Relaxed structures: Ta5NbN3

Biaxial strain was applied to Ta5NbN3 in the (001) plane. Positive strain is tensile. Indices refer to the conventional cell of the ordered crystal (Cm). On the hexagonal axes of the simpler crystal in which Nb and Ta aren't told apart, (001) is of the type {0001}. The atoms and the rest of the lattice relaxed, so that the only stress is the imposed one.

Ta5NbN3 (Cm), -2% biaxial strain in the (001) plane, relaxed in r2SCAN:
{"group": "Cm", "cell": {"a": 5.182, "b": 8.992, "c": 5.028, "beta": 90.1}, "sites": [["N", "2a", 0.0021, 0, 0.9998], ["N", "4b", 0.4996, 0.1682, 0.5008], ["Nb", "2a", 0.1661, 0.5, 0.2467], ["Ta", "2a", 0.3338, 0, 0.7507], ["Ta", "4b", 0.1672, 0.1672, 0.2457], ["Ta", "4b", 0.3323, 0.3331, 0.7549]]}

Ta5NbN3 (Cm), -2% biaxial strain in the (001) plane, relaxed in PBE:
{"group": "Cm", "cell": {"a": 5.202, "b": 9.028, "c": 5.051, "beta": 90.05}, "sites": [["N", "2a", 0.4983, 0.5, 0], ["N", "4b", 0.0003, 0.332, 0.4995], ["Nb", "2a", 0.3337, 0, 0.7527], ["Ta", "2a", 0.1663, 0.5, 0.2495], ["Ta", "4b", 0.1677, 0.1667, 0.2455], ["Ta", "4b", 0.3329, 0.333, 0.7539]]}
